BaSrW2O8 (I-4m2)

BaSrW2O8 was built from BaSrMo2O8 (I-4m2) by replacing Mo by W.

How was it computed?
The geometry is from r2SCAN (our DFT code, 500 eV cutoff) under symmetry constraints. Single-point runs followed with the hybrid HSE06 (our DFT code). Values from PBEsol (VASP) and the machine-learned potential PET-MAD-S 1.6 follow a separate relaxation.

Computing times, on virtual CPUs of a shared AMD EPYC server
Method | k-points | One run
r2SCAN (our DFT code) | 5×5×5 | 47 s on 1 CPU
PBEsol (VASP) | 5×5×5 | not given
r2SCAN-L (VASP) | 5×5×5 | not given
r2SCAN (our DFT code, second run) | 5×5×5 | 26 s on 1 CPU
PBE0 (VASP) | 3×3×3 | not given
HSE06 (our DFT code) | 3×3×3 | 46 s on 1 CPU
HSE06+BSE (VASP) | 4×4×4 | not given
PET-MAD-S 1.6 | n/a | under 1 s on 1 CPU
One run is the wall time to compute the 12-atom cell from scratch, at fixed geometry with those k-points, plus any analysis of its bands, orbitals and charges, which differs between methods. The time of a method with +BSE in its name includes its semilocal bands and screening, but not the run whose gap it borrows.

Spin-orbit coupling is left out of the properties listed below, though the crystal holds W.

Where are the atoms?
data_BaSrW2O8
_symmetry_space_group_name_H-M 'I-4m2'
_symmetry_Int_Tables_number 119
_cell_length_a 7.87
_cell_length_b 7.87
_cell_length_c 7.029
_cell_angle_alpha 90
_cell_angle_beta 90
_cell_angle_gamma 90
loop_
_atom_site_label
_atom_site_fract_x
_atom_site_fract_y
_atom_site_fract_z
O1 0.1811 0 0.3476
O2 0 0.3241 0.0914
Sr1 0.5 0 0.25
W1 0 0 0.5
W2 0 0.5 0.25
Ba1 0 0 0

Ba has 8 O at 2.63 to 2.83 Å; Sr has 8 O at 2.60 to 2.77 Å; W has 4 O at 1.78 Å.

What does the calculation predict?
Property | Method and value
Band gap (eV) | r2SCAN gives 5.04, HSE06 gives 6.12, PBEsol gives 4.46
Formation energy (eV/atom) | r2SCAN gives −2.826, PBEsol gives −2.657
Volume per atom (Å³) | r2SCAN gives 18.14, PBEsol gives 17.92, PET-MAD-S 1.6 gives 18.15
Mean static permittivity | r2SCAN gives 6.9, PBEsol gives 7.3
Bulk modulus (GPa) | PBEsol gives 62, PET-MAD-S 1.6 gives 62
Harmonic-mean electron mass (m_e) | r2SCAN gives 1.071, PBEsol gives 1.078

In r2SCAN the gap is nearly direct; the valence edge is mainly O p; the conduction edge is mainly W d and O p. Excitons were added by the Bethe-Salpeter equation (HSE06+BSE, in VASP), on PBEsol bands moved rigidly to the gap of HSE06. In tests, such excitons' binding energies lay up to 35% above those of published calculations. The ions are held still. In a polar crystal their screening weakens the real binding, at times severalfold if it is well under 1 eV. The equation's k-mesh and limited bands can put its refractive index 5% off, or 10% near the absorption edge. HSE06's gap is often 1 to 3 eV too narrow in a wide-gap crystal, and about 1 eV in a thin film, which puts the excitons too low by as much, and an index up to 15% too high. In HSE06+BSE, the lowest direct exciton's binding energy is 2.10 eV, the lowest bright exciton's energy is 4.42 eV and the mean refractive index at 589 nm is 1.83. The binding energy counts from the smallest direct gap, and that exciton is dark or weak.

What is known of its stability?
At 0 K, r2SCAN finds no imaginary vibration at the zone centre.